Relaxed structures: Re

In pure Re, every Re atom was replaced by Mn or Mo. Each began in the structure of Re, and the atoms and the lattice relaxed within its symmetry.

Mn (P63/mmc), relaxed in PBE (VASP):
{"group": "P6_3/mmc", "cell": {"a": 2.481, "c": 4.013}, "sites": [["Mn", "2c", "1/3", "2/3", 0.25]]}

Mo (P63/mmc), unstable to distortion according to a learned potential, relaxed in PBE (VASP):
{"group": "P6_3/mmc", "cell": {"a": 2.758, "c": 4.899}, "sites": [["Mo", "2c", "1/3", "2/3", 0.25]]}
